Computed properties of IrCuGaAl (Cmme)

The starting structure is a calculated one, made by putting other elements into a structure from the Materials Project or the Crystallography Open Database and relaxing it with the learned potential PET-OMat.

Method
r2SCAN: meta-GGA DFT, gave the structure
PBEsol: plane-wave DFT, relaxed for itself

Computing times, on virtual CPUs of a shared AMD EPYC server
Method | k-points | One run
r2SCAN | 9×9×7 | 81 s on 1 CPU
PBEsol | 9×9×7 | 54 s on 1 CPU
r2SCAN+SOC | 9×9×7 | 1.7 min on 2 CPUs
HSE06 | 7×7×6 | 66 s on 4 CPUs
HSE12s+SOC | 7×7×6 | 2.8 min on 16 CPUs
One run is the wall time to compute the 8-atom cell from scratch, at fixed geometry with those k-points, plus any analysis of its bands, orbitals and charges, which differs between methods.

The resistivity is only the part that phonons cause in a perfect, ordered crystal, by the Boltzmann equation with harmonic phonons and no thermal expansion. In tests, half of 74 compounds measured 1.1 to 2 times r2SCAN's value, or 1.2 to 2.1 times PBEsol's, in part from their defects. A quarter measured more, carbides often several times as much, and a few about a third less than was computed. Spin-orbit coupling is left out, and can matter with Ir: in tests with Ta, W, Re, Ir and Pt, leaving it out put the resistivity 4 to 36% low. The mean over directions is the inverse of the mean conductivity, and is near a polycrystal's value.

Properties
Property | Method and value
Formation energy (eV/atom) | r2SCAN gives −0.559, PBEsol gives −0.527
Volume per atom (Å³) | r2SCAN gives 13.39, PBEsol gives 13.31
Resistivity from phonons at 300 K (mean over directions), in μΩ cm | r2SCAN gives 22.9, PBEsol gives 21.9
Bulk modulus (GPa) | PBEsol gives 191

It has no band gap in r2SCAN. It has none in HSE06 or HSE12s+SOC either.

Stability
At 0 K, r2SCAN finds no imaginary vibration in a supercell of 144 atoms.

Structure
data_IrCuGaAl
_symmetry_space_group_name_H-M 'Cmme'
_symmetry_Int_Tables_number 67
_cell_length_a 5.034
_cell_length_b 8.126
_cell_length_c 5.237
_cell_angle_alpha 90
_cell_angle_beta 90
_cell_angle_gamma 90
loop_
_atom_site_label
_atom_site_fract_x
_atom_site_fract_y
_atom_site_fract_z
Al1 0 0.25 0.169
Cu1 0.25 0 0
Ga1 0.25 0 0.5
Ir1 0 0.25 0.6848